Relaxed structures: MgCd2SSe2

In MgCd2SSe2, one Se atom in 10 was replaced by As, Sb or Bi. All runs used one cell of 30 atoms, in which the atoms and the lattice relaxed.

MgCd2SSe2 (Imm2), relaxed in PBE0-1/3:
{"group": "Imm2", "cell": {"a": 4.22, "b": 12.692, "c": 5.95}, "sites": [["Cd", "4d", 0, 0.1608, 0.0087], ["Mg", "2b", 0, 0.5, 0.9822], ["S", "2a", 0, 0, 0.2653], ["Se", "4d", 0, 0.3384, 0.2426]]}

As substituting for Se in MgCd2SSe2 (Imm2), 1 in 10, spin-polarized, relaxed in HSE06:
30
Lattice="6.2407 6.3904 3.0285 -6.2383 6.3874 -3.0271 -8.3191 -0.0009 6.0553" pbc="T T T"
Cd -4.154 4.32 0.057
Cd 0.014 8.447 0.078
Cd -4.206 8.46 0.053
Se -4.154 2.046 1.433
Se -0.013 2.074 1.431
Se -4.291 10.707 1.485
Se -0.025 10.711 1.468
S -12.478 6.413 1.618
S -8.317 6.363 1.589
S -4.174 6.4 1.555
S 0.019 6.38 1.557
Mg -10.382 6.386 2.936
Mg -6.23 6.372 2.918
Mg 2.057 6.374 2.936
Mg -2.078 6.451 2.868
Cd -6.219 2.058 3.071
Cd -2.085 2.073 3.113
Cd -2.142 10.727 3.074
Cd -6.37 10.716 3.194
As -2.08 4.342 4.374
Se -10.373 4.316 4.484
Se -6.101 4.315 4.499
Se -10.4 8.432 4.524
Se -6.232 8.423 4.502
Se -2.075 8.477 4.481
Cd -8.256 4.326 6.083
Cd -4.141 8.433 6.129
Cd -4.032 4.317 6.217
S -4.158 6.394 7.683
Mg -2.075 6.397 9.009

As substituting for Se in MgCd2SSe2 (Imm2), 1 in 10, spin-polarized, relaxed in PBEsol:
30
Lattice="6.1935 6.3333 3.0063 -6.1881 6.3273 -3.0048 -8.2535 -0.0028 6.0094" pbc="T T T"
Cd 0.052 4.278 0.044
Cd -4.123 4.271 0.068
Cd -4.172 8.382 0.054
Cd 0.018 8.367 0.06
Se -4.115 2.028 1.439
Se -0.025 2.052 1.434
S -4.141 6.337 1.531
S 0.019 6.324 1.529
Se -4.228 10.595 1.481
Se -0.017 10.597 1.463
S -12.372 6.345 1.589
S -8.249 6.308 1.562
Mg -2.06 6.387 2.848
Mg -10.299 6.328 2.911
Mg -6.183 6.316 2.897
Mg 2.046 6.311 2.907
Cd -6.169 2.038 3.06
Cd -2.071 2.084 3.124
Cd -6.331 10.625 3.127
Cd -2.11 10.627 3.061
As -2.059 4.314 4.368
Se -10.295 4.265 4.46
Se -6.081 4.264 4.475
Se -10.325 8.371 4.49
Se -6.168 8.367 4.467
Se -2.055 8.407 4.461
Cd -3.981 4.278 6.125
Cd -4.107 8.35 6.093
S -4.127 6.324 7.607
Mg -2.056 6.328 8.928

As substituting for Se in MgCd2SSe2 (Imm2), 1 in 10, spin-polarized, relaxed in r2SCAN:
30
Lattice="6.2263 6.383 3.0247 -6.2223 6.3787 -3.0238 -8.2986 -0.0021 6.0477" pbc="T T T"
Cd 0.063 4.318 0.034
Cd -4.143 4.311 0.063
Cd 0.017 8.438 0.074
Cd -4.196 8.452 0.054
Se -4.141 2.038 1.431
Se -0.019 2.067 1.43
Se -4.276 10.695 1.483
Se -0.023 10.698 1.463
S -12.446 6.4 1.616
S -8.295 6.357 1.588
S -4.162 6.391 1.554
S 0.02 6.373 1.555
Mg -10.357 6.375 2.933
Mg -6.214 6.363 2.916
Mg -2.071 6.445 2.865
Mg 2.055 6.364 2.93
Cd -6.203 2.053 3.072
Cd -2.083 2.086 3.125
Cd -2.134 10.716 3.074
Cd -6.367 10.702 3.177
As -2.072 4.347 4.373
Se -10.347 4.309 4.477
Se -6.09 4.309 4.492
Se -10.377 8.418 4.514
Se -6.21 8.413 4.491
Se -2.068 8.467 4.474
Cd -4.128 8.418 6.126
Cd -4.006 4.306 6.193
S -4.147 6.378 7.671
Mg -2.07 6.386 8.997

As substituting for Se in MgCd2SSe2 (Imm2), 1 in 10, spin-polarized, relaxed in PBE0-1/3:
30
Lattice="6.2238 6.3726 3.0186 -6.222 6.3701 -3.017 -8.2974 -0.0004 6.0362" pbc="T T T"
Cd -4.142 4.31 0.057
Cd -4.195 8.441 0.055
Cd 0.014 8.426 0.081
Se -4.147 2.042 1.426
Se -0.01 2.071 1.424
S -4.164 6.384 1.549
Se -4.283 10.679 1.484
Se -0.025 10.682 1.465
S -8.295 6.346 1.581
S -12.446 6.397 1.612
S 0.019 6.362 1.55
Mg -10.355 6.369 2.927
Mg -6.214 6.353 2.909
Mg -2.073 6.435 2.857
Mg 2.05 6.356 2.927
Cd -6.203 2.056 3.064
Cd -2.08 2.061 3.093
Cd -2.139 10.696 3.063
Cd -6.347 10.686 3.191
As -2.074 4.325 4.354
Se -10.347 4.305 4.469
Se -6.082 4.304 4.487
Se -10.373 8.408 4.513
Se -6.217 8.399 4.489
Se -2.07 8.455 4.468
Cd -8.234 4.316 6.06
Cd -4.131 8.41 6.109
Cd -4.028 4.305 6.205
S -4.147 6.377 7.659
Mg -2.069 6.379 8.983

Sb substituting for Se in MgCd2SSe2 (Imm2), 1 in 10, spin-polarized, relaxed in HSE06:
30
Lattice="6.2688 6.4243 3.0368 -6.2687 6.426 -3.0404 -8.3574 -0.0016 6.0753" pbc="T T T"
Cd 0.029 4.357 0.018
Cd -4.263 8.516 0.041
Cd -4.171 4.348 0.055
Cd 0.036 8.517 0.056
Se -4.204 2.056 1.418
Se -0.009 2.077 1.395
S 0.023 6.435 1.525
S -4.223 6.45 1.534
Se -4.282 10.77 1.479
Se -0.012 10.774 1.462
S -8.352 6.364 1.598
S -12.506 6.471 1.638
Mg -2.097 6.604 2.788
Mg -6.26 6.399 2.931
Mg 2.039 6.415 2.945
Mg -10.415 6.431 2.959
Cd -2.098 1.971 3.057
Cd -6.245 2.074 3.09
Cd -2.132 10.777 3.072
Cd -6.292 10.774 3.275
Sb -2.089 4.364 4.387
Se -10.437 4.336 4.49
Se -6.16 4.337 4.522
Se -6.23 8.451 4.528
Se -2.082 8.546 4.503
Se -10.46 8.464 4.573
Cd -4.147 8.462 6.163
Cd -4.152 4.333 6.323
S -4.19 6.441 7.743
Mg -2.069 6.416 9.024

Sb substituting for Se in MgCd2SSe2 (Imm2), 1 in 10, spin-polarized, relaxed in PBEsol:
30
Lattice="6.217 6.3672 3.0164 -6.2204 6.3712 -3.0179 -8.2889 0.0016 6.0287" pbc="T T T"
Cd 0.027 4.314 0.021
Cd -4.237 8.447 0.039
Cd -4.138 4.303 0.06
Cd 0.038 8.442 0.05
Se -4.163 2.044 1.42
Se -0.018 2.064 1.39
S -4.193 6.392 1.503
S 0.021 6.376 1.497
Se -4.249 10.663 1.479
Se -0.014 10.665 1.463
S -8.284 6.311 1.569
S -12.403 6.418 1.611
Mg -2.084 6.562 2.757
Mg -6.212 6.345 2.906
Mg -10.329 6.383 2.933
Mg 2.017 6.352 2.924
Cd -2.079 1.971 3.054
Cd -6.191 2.06 3.073
Cd -2.118 10.679 3.055
Cd -6.265 10.684 3.237
Sb -2.074 4.34 4.365
Se -10.354 4.295 4.461
Se -6.112 4.292 4.497
Se -10.38 8.406 4.545
Se -6.171 8.389 4.498
Se -2.065 8.478 4.486
Cd -4.114 8.387 6.129
Cd -4.101 4.303 6.262
S -4.161 6.385 7.679
Mg -2.051 6.354 8.952

Sb substituting for Se in MgCd2SSe2 (Imm2), 1 in 10, spin-polarized, relaxed in r2SCAN:
30
Lattice="6.2548 6.4186 3.0325 -6.255 6.4209 -3.0368 -8.3385 -0.0017 6.0664" pbc="T T T"
Cd 0.027 4.352 0.022
Cd -4.26 8.513 0.04
Cd -4.161 4.341 0.061
Cd 0.04 8.513 0.053
Se -4.192 2.05 1.415
Se -0.016 2.074 1.39
S -4.214 6.446 1.53
S 0.023 6.432 1.521
Se -4.272 10.763 1.474
Se -0.01 10.767 1.456
S -8.333 6.358 1.597
S -12.476 6.465 1.635
Mg -2.092 6.607 2.78
Mg -6.247 6.391 2.927
Mg 2.035 6.407 2.939
Mg -10.392 6.423 2.956
Cd -2.095 1.98 3.067
Cd -6.231 2.072 3.088
Cd -2.127 10.771 3.066
Cd -6.289 10.762 3.265
Sb -2.085 4.371 4.386
Se -10.415 4.331 4.48
Se -6.149 4.333 4.515
Se -6.209 8.44 4.517
Se -2.076 8.542 4.492
Se -10.439 8.451 4.566
Cd -4.134 8.45 6.159
Cd -4.134 4.323 6.308
S -4.181 6.43 7.732
Mg -2.063 6.409 9.009

Sb substituting for Se in MgCd2SSe2 (Imm2), 1 in 10, spin-polarized, relaxed in PBE0-1/3:
30
Lattice="6.2512 6.4068 3.0273 -6.2501 6.4072 -3.0303 -8.3335 -0.002 6.0563" pbc="T T T"
Cd 0.029 4.345 0.016
Cd -4.251 8.493 0.043
Cd -4.157 4.336 0.056
Cd 0.037 8.494 0.058
Se -4.194 2.051 1.413
Se -0.008 2.072 1.39
S -4.21 6.432 1.529
S 0.024 6.417 1.518
Se -4.27 10.739 1.476
Se -0.01 10.744 1.458
S -8.327 6.345 1.59
S -12.47 6.453 1.632
Mg -2.089 6.586 2.78
Mg -6.242 6.379 2.922
Mg 2.032 6.396 2.937
Cd -2.093 1.961 3.04
Mg -10.384 6.413 2.951
Cd -6.228 2.07 3.081
Cd -2.125 10.746 3.061
Cd -6.266 10.743 3.272
Sb -2.082 4.349 4.372
Se -10.407 4.323 4.476
Se -6.141 4.325 4.51
Se -6.212 8.426 4.514
Se -2.075 8.524 4.489
Se -10.43 8.439 4.562
Cd -4.134 8.438 6.144
Cd -4.146 4.321 6.308
S -4.178 6.423 7.718
Mg -2.063 6.398 8.997

Bi substituting for Se in MgCd2SSe2 (Imm2), 1 in 10, spin-polarized, relaxed in HSE06:
30
Lattice="6.277 6.4377 3.0381 -6.2768 6.4411 -3.0455 -8.3677 -0.0034 6.0805" pbc="T T T"
Cd 0.022 4.367 0.011
Cd -4.283 8.543 0.036
Cd 0.047 8.544 0.048
Cd -4.174 4.357 0.055
Se -4.22 2.059 1.414
Se -0.009 2.081 1.384
S -4.237 6.471 1.525
S 0.026 6.455 1.512
Se -4.283 10.794 1.479
Se -0.008 10.798 1.46
S -8.361 6.358 1.606
S -12.513 6.491 1.645
Mg -2.101 6.682 2.745
Mg -6.266 6.406 2.938
Mg 2.033 6.427 2.949
Cd -2.104 1.916 3.039
Mg -10.426 6.445 2.969
Cd -6.249 2.081 3.101
Cd -2.131 10.794 3.07
Cd -6.281 10.797 3.299
Bi -2.092 4.388 4.35
Se -10.455 4.341 4.491
Se -6.168 4.345 4.534
Se -6.227 8.463 4.532
Se -2.082 8.569 4.511
Se -10.475 8.474 4.59
Cd -4.151 8.47 6.174
Cd -4.171 4.335 6.358
S -4.199 6.456 7.762
Mg -2.066 6.424 9.029

Bi substituting for Se in MgCd2SSe2 (Imm2), 1 in 10, spin-polarized, relaxed in PBEsol:
30
Lattice="6.2217 6.3802 3.0183 -6.229 6.3895 -3.0225 -8.2977 0.003 6.0351" pbc="T T T"
Cd -4.259 8.478 0.032
Cd 0.047 8.47 0.047
Cd -4.14 4.314 0.06
Se -4.177 2.05 1.417
Se -0.017 2.069 1.374
S -4.212 6.416 1.491
S 0.021 6.394 1.487
Se -4.26 10.69 1.482
Se -0.015 10.691 1.464
S -8.293 6.307 1.58
S -12.41 6.442 1.617
Mg -2.094 6.658 2.706
Mg -10.341 6.403 2.943
Mg -6.217 6.352 2.916
Mg 2.007 6.365 2.933
Cd -2.078 1.91 3.033
Cd -6.194 2.069 3.086
Cd -2.125 10.698 3.053
Cd -6.263 10.706 3.266
Bi -2.084 4.369 4.316
Se -10.371 4.305 4.461
Se -6.11 4.302 4.512
Se -6.171 8.401 4.505
Se -2.068 8.506 4.499
Se -10.392 8.42 4.566
Cd -8.276 4.33 6.044
Cd -4.121 8.399 6.142
Cd -4.116 4.31 6.309
S -4.171 6.407 7.705
Mg -2.048 6.363 8.96

Bi substituting for Se in MgCd2SSe2 (Imm2), 1 in 10, spin-polarized, relaxed in r2SCAN:
30
Lattice="6.2616 6.4327 3.0338 -6.2623 6.4374 -3.042 -8.3476 -0.0032 6.0723" pbc="T T T"
Cd 0.021 4.364 0.012
Cd -4.281 8.542 0.035
Cd 0.052 8.542 0.046
Cd -4.163 4.351 0.061
Se -4.208 2.054 1.411
Se -0.016 2.079 1.377
S -4.23 6.468 1.52
S 0.026 6.452 1.508
Se -4.277 10.79 1.474
Se -0.007 10.794 1.455
S -8.341 6.352 1.607
S -12.482 6.488 1.642
Mg -2.097 6.69 2.734
Mg -6.251 6.398 2.936
Mg 2.029 6.421 2.943
Cd -2.099 1.921 3.049
Mg -10.402 6.438 2.966
Cd -6.235 2.08 3.099
Cd -2.129 10.789 3.062
Cd -6.279 10.786 3.291
Bi -2.09 4.396 4.345
Se -10.432 4.336 4.481
Se -6.152 4.341 4.528
Se -6.206 8.452 4.521
Se -2.077 8.567 4.502
Se -10.452 8.461 4.586
Cd -4.137 8.46 6.17
Cd -4.15 4.324 6.349
S -4.189 6.447 7.753
Mg -2.06 6.419 9.015

Bi substituting for Se in MgCd2SSe2 (Imm2), 1 in 10, spin-polarized, relaxed in PBE0-1/3:
30
Lattice="6.2598 6.4193 3.0287 -6.2584 6.4214 -3.0358 -8.3436 -0.004 6.0607" pbc="T T T"
Cd 0.021 4.354 0.01
Cd -4.271 8.517 0.037
Cd 0.047 8.52 0.048
Cd -4.161 4.344 0.055
Se -4.209 2.053 1.409
Se -0.009 2.075 1.38
S 0.026 6.436 1.505
S -4.225 6.451 1.519
Se -4.27 10.761 1.475
Se -0.006 10.766 1.456
S -8.336 6.339 1.597
S -12.477 6.472 1.638
Mg -2.094 6.66 2.739
Mg -6.248 6.386 2.929
Mg 2.027 6.407 2.94
Cd -2.099 1.91 3.024
Mg -10.394 6.426 2.959
Cd -6.232 2.077 3.092
Cd -2.123 10.761 3.058
Cd -6.252 10.764 3.294
Bi -2.082 4.372 4.339
Se -10.425 4.326 4.475
Se -6.15 4.332 4.521
Se -6.209 8.438 4.518
Se -2.075 8.546 4.497
Se -10.445 8.449 4.576
Cd -4.137 8.445 6.154
Cd -4.165 4.322 6.34
S -4.186 6.436 7.736
Mg -2.06 6.405 9
